HfZrMoTiO8 (P222)

This crystal was built from HfZr2TiO8 (P222; itself made from HfO2 by substitution) by replacing 50% of the Zr by Mo in an ordered pattern.

The geometry is from r2SCAN (our DFT code, 500 eV cutoff) under symmetry constraints. Single-point runs followed with G0W0@r2SCAN (VASP). Values from PBEsol (our DFT code) follow a separate relaxation.

Computing times, on virtual CPUs of a shared AMD EPYC server
Method | k-points | One run
r2SCAN (our DFT code) | 6×6×6 | 3.2 min on 1 CPU
PBEsol (our DFT code) | 6×6×6 | 2 min on 1 CPU
MS2 (VASP) | 6×6×6 | not given
SCAN+rVV10 (VASP) | 6×6×6 | not given
r2SCANh (our DFT code) | 3×3×3 | 82 s on 2 CPUs
HSE06 (our DFT code) | 3×3×3 | 1.9 min on 1 CPU
G0W0@r2SCAN (VASP) | 4×4×4 | not given
evGW@r2SCAN (VASP) | 2×2×2 | not given
PBEsol+DMFT (w2dynamics) | 8×8×8 | not given
One run is the wall time to compute the 12-atom cell from scratch, at fixed geometry with those k-points, plus any analysis of its bands, orbitals and charges, which differs between methods. Semilocal runs correct the energies, forces and stresses of r2SCANh (our DFT code) and HSE06 (our DFT code) for a coarse k-mesh, and a single run's time leaves them out. DMFT's k-points and times are for primitive cells, which can have fewer atoms, and one run covers its bands and all the iterations of its loop.

The G0W0@r2SCAN gap is rough, as its basis and k-mesh aren't fully converged. Bulk HfZrMoTiO8 was computed with parallel spins. At its relaxed geometry under PBEsol, the lower of two antiparallel starts ends within 15 meV per magnetic atom, so the true order is left open.

data_HfZrMoTiO8
_symmetry_space_group_name_H-M 'P222'
_symmetry_Int_Tables_number 16
_cell_length_a 4.933
_cell_length_b 5.076
_cell_length_c 5.081
_cell_angle_alpha 90
_cell_angle_beta 90
_cell_angle_gamma 90
loop_
_atom_site_label
_atom_site_fract_x
_atom_site_fract_y
_atom_site_fract_z
O1 0.2316 0.2978 0.2032
O2 0.2602 0.2042 0.7011
Ti1 0.5 0 0.5
Mo1 0.5 0.5 0
Zr1 0 0 0
Hf1 0 0.5 0.5

At 0 K, r2SCAN finds it unstable against strain.

Method | Band gap (eV) | Formation energy (eV/atom) | Spin moment per atom (μB) | Volume per atom (Å³)
r2SCAN | 0.65 | −3.161 | 0.17 | 10.60
G0W0@r2SCAN | 1.82 | n/a | n/a | n/a
PBEsol | 0.00 | −2.933 | 0.17 | 10.46

In r2SCAN the valence edge is mainly Mo d and O p; the conduction edge is mainly Ti d and Mo d. evGW@r2SCAN tends to overestimate gaps. The self-consistent evGW@r2SCAN in the program VASP gives a band gap of 2.51 eV. Dynamical mean-field theory (PBEsol+DMFT in w2dynamics; U = 3.7 eV and J = 0.53 eV on Mo d; a static U of 8 eV on O p) describes the paramagnet at 600 K. Such results depend on U and J, and a gap is typically 0.6 eV off. The paramagnet is an insulator, whose states are 74% Mo d just below the gap and 8% just above. It has a gap of about 1.0 eV and unscreened d moments of up to 1.8 μB.